Crystal record: TaNbCo (P4/mbm)

TaNbCo was modelled from Ta2Co (I4/mcm) by making a 1 + 1 superlattice of Ta and Nb (001) planes.

Method
We optimised the atoms and lattice with plane-wave r2SCAN in our DFT code, keeping the symmetry. We then ran the hybrid HSE06 (our DFT code) on the result. For comparison we relaxed it with PBEsol (our DFT code) and the machine-learned potential PET-OMat-S.

Computing times, on virtual CPUs of a shared Intel Xeon server
Method | k-points | One run
r2SCAN (our DFT code) | 6×5×5 | 86 s on 1 CPU
r2SCAN (GPAW) | 6×5×5 | not given
PBEsol (our DFT code) | 6×5×5 | 59 s on 1 CPU
r2SCAN+rVV10 (our DFT code) | 6×5×5 | 77 s on 1 CPU
HSE06 (our DFT code) | 6×5×5 | 1.8 min on 6 CPUs
PET-OMat-S | n/a | under 1 s on 1 CPU
PBEsol+DMFT (w2dynamics) | 8×6×6 | not given
One run is the wall time to compute the 12-atom cell from scratch, at fixed geometry with those k-points, plus any analysis of its bands, orbitals and charges, which differs between methods. DMFT's k-points and times are for primitive cells, which can have fewer atoms, and one run covers its bands and all the iterations of its loop.

The properties listed below are for a state with no moment on Co. HSE06 tends to make a metal's bands too wide and its moments too large, so a GGA is often nearer to measurement. The density of states is a broadened average over interpolated bands, and can be 20% or more from the value at the Fermi level itself.

Structure
The crystal is tetragonal (P4/mbm). Its primitive cell in extended XYZ format, in Å:
12
Lattice="0 0 4.9942 6.0722 0 0 0 6.0722 0" pbc="T T T"
Co 3.036 3.036 1.252
Co 0 0 3.742
Co 0 0 1.252
Co 3.036 3.036 3.742
Nb 0.956 2.08 0
Nb 5.116 3.992 0
Nb 3.992 0.956 0
Nb 2.08 5.116 0
Ta 4.033 5.076 2.497
Ta 2.039 0.997 2.497
Ta 0.997 4.033 2.497
Ta 5.076 2.039 2.497

Stability
At 0 K, PBEsol finds no imaginary vibration at the zone centre.

Properties
Formation energy (eV/atom): r2SCAN gives −0.149, PBEsol gives −0.234, PET-OMat-S gives −0.202
Volume per atom (Å³): r2SCAN gives 15.35, PBEsol gives 15.07, PET-OMat-S gives 15.63
Bulk modulus (GPa): PBEsol gives 227, PET-OMat-S gives 204
Density of states within 0.4 eV of E_F (states/eV per atom): r2SCAN gives 0.89, HSE06 gives 0.66, PBEsol gives 0.95
Shear modulus (GPa): PBEsol gives 76, PET-OMat-S gives 63
Debye temperature from elasticity (K): PBEsol gives 339, PET-OMat-S gives 310

It has no band gap in r2SCAN, and the states at the Fermi level are mainly Nb d, Ta d and Co d. It has none in HSE06 either. Dynamical mean-field theory (PBEsol+DMFT in w2dynamics; U = 7.3 eV and J = 0.88 eV on Co d; U = 3 eV and J = 0.48 eV on Nb d) describes the paramagnet at 600 K. Such results depend on U and J. The paramagnet is a Fermi liquid. It has a mass enhancement of 1.1 and no large unscreened d moment.